Crystal record: TiV7O16 (P1)

TiV7O16 was built from TiO2 (Pbca) by replacing 87.5% of the Ti by V in an ordered pattern.

Method
We optimised the atoms and lattice with plane-wave r2SCAN in our DFT code. We then ran the hybrid HSE06 (our DFT code) on the result.

Computing times, on virtual CPUs of a shared AMD EPYC server
Method | k-points | One run
r2SCAN (our DFT code) | 6×3×6 | 6.4 min on 8 CPUs
r2SCAN (VASP) | 6×3×6 | not given
r2SCAN (our DFT code, second run) | 6×3×6 | 3.4 min on 2 CPUs
HSE06 (our DFT code) | 6×3×6 | 6.5 min on 16 CPUs
HSE12s (our DFT code) | 6×3×6 | 4.4 min on 16 CPUs
One run is the wall time to compute the 24-atom cell from scratch, at fixed geometry with those k-points, plus any analysis of its bands, orbitals and charges, which differs between methods.

Bulk TiV7O16 was computed with parallel spins. At its relaxed geometry under PBEsol, one antiparallel start ends about 65 meV per magnetic atom higher, and no other order was tried.

Structure
The crystal is triclinic (P1). Its primitive cell in extended XYZ format, in Å:
24
Lattice="5.0978 0.0066 0.003 0.0119 9.0643 0.0041 0.0032 0.0025 5.3278" pbc="T T T"
O 0.132 2.067 3.296
O 4.938 7 2.031
O 2.413 7.003 0.611
O 2.72 2.068 4.749
O 2.722 2.475 2.055
O 2.403 6.585 3.278
O 4.955 6.584 4.705
O 0.179 2.476 0.631
O 0.961 0.057 4.601
O 4.141 9.012 0.777
O 1.603 8.95 1.91
O 3.515 0.047 3.445
O 3.52 4.467 0.723
O 1.574 4.591 4.572
O 4.129 4.607 3.386
O 0.983 4.473 1.922
V 0.754 5.717 3.141
V 4.355 3.392 2.161
V 1.81 3.395 0.476
V 3.317 5.722 4.826
V 3.301 7.922 2.187
V 4.357 1.169 4.869
V 0.777 7.892 0.514
Ti 1.797 1.212 3.157

Stability
At 0 K, the machine-learned potential MACE-MPA-0 finds no imaginary vibration at the zone centre. Its r2SCAN energy of mixing from TiO2 and VO2 in the Pbca structure is +6 meV/atom.

Properties
Band gap (eV): r2SCAN gives 0.03, HSE06 gives 1.85
Formation energy (eV/atom): r2SCAN gives −2.705
Spin moment per atom (μB): r2SCAN gives 0.29, HSE06 gives 0.29
Volume per atom (Å³): r2SCAN gives 10.26

The r2SCAN gap is so narrow that the bands may be crossed or inverted. The hybrid HSE12s in our DFT code disagrees on the band gap, giving 2.75 eV. PBEsol+DMFT in the program w2dynamics has no result, as its self-consistent loop didn't settle.